Crystal record: Ti3Mo3N4 (P4mm)

This crystal was built from Nb3Mo3N4 (P4mm; itself made from Ta3Mo3N4 by substitution) by replacing Nb by Ti.

Structure relaxed by PBEsol in our DFT code. Relaxed separately: the hybrid HSE06 (our DFT code) and the machine-learned potential PET-OMat-S.

Computing times, on virtual CPUs of a shared AMD EPYC server
Method | k-points | One run
PBEsol (our DFT code) | 11×11×3 | 29 s on 1 CPU
r2SCAN (VASP) | 11×11×3 | not given
HSE06 (our DFT code) | 10×10×3 | 59 s on 4 CPUs
PET-OMat-S | n/a | under 1 s on 1 CPU
PBEsol+DMFT (w2dynamics) | 14×14×4 | not given
One run is the wall time to compute the 10-atom cell from scratch, at fixed geometry with those k-points, plus any analysis of its bands, orbitals and charges, which differs between methods. DMFT's k-points and times are for primitive cells, which can have fewer atoms, and one run covers its bands and all the iterations of its loop.

A machine-learned potential finds that this structure, once disturbed, distorts and gains at least 9 meV per atom. HSE06 tends to make a metal's bands too wide and its moments too large, so a GGA is often nearer to measurement. The density of states is a broadened average over interpolated bands, and can be 20% or more from the value at the Fermi level itself.

The crystal is tetragonal (P4mm). Its primitive cell in fractional coordinates:
a, b, c = 2.952, 2.952, 12.396 Å; α, β, γ = 90°, 90°, 90°
N 0.5 0.5 0.3279
N 0 0 0.8326
N 0 0 0.1716
N 0.5 0.5 0.6682
Ti 0 0 0.668
Ti 0 0 0.3434
Ti 0.5 0.5 0.8333
Mo 0 0 0.0016
Mo 0.5 0.5 0.5008
Mo 0.5 0.5 0.1525

Method | Formation energy (eV/atom) | Volume per atom (Å³) | Bulk modulus (GPa) | Density of states at E_F (states/eV per atom)
PBEsol | −1.173 | 10.80 | n/a | 0.56
HSE06 | −1.056 | 10.80 | n/a | 0.52
PET-OMat-S | −1.030 | 11.11 | 258 | n/a

It has no band gap in PBEsol, and the states at the Fermi level are mainly Mo d and Ti d. It has none in HSE06 either. Dynamical mean-field theory (PBEsol+DMFT in w2dynamics; U = 3.7 eV and J = 0.53 eV on Mo d; U = 4.6 eV and J = 0.57 eV on Ti d; a static U of 6 eV on N p) describes the paramagnet at 600 K. Such results depend on U and J, and some true Mott insulators stay metals. The paramagnet is a Fermi liquid. It has a mass enhancement of 1.2 and no large unscreened d moment.

At 0 K, PET-OMat-S finds it unstable, with imaginary vibration in a supercell of 40 atoms (down to 160i cm⁻¹).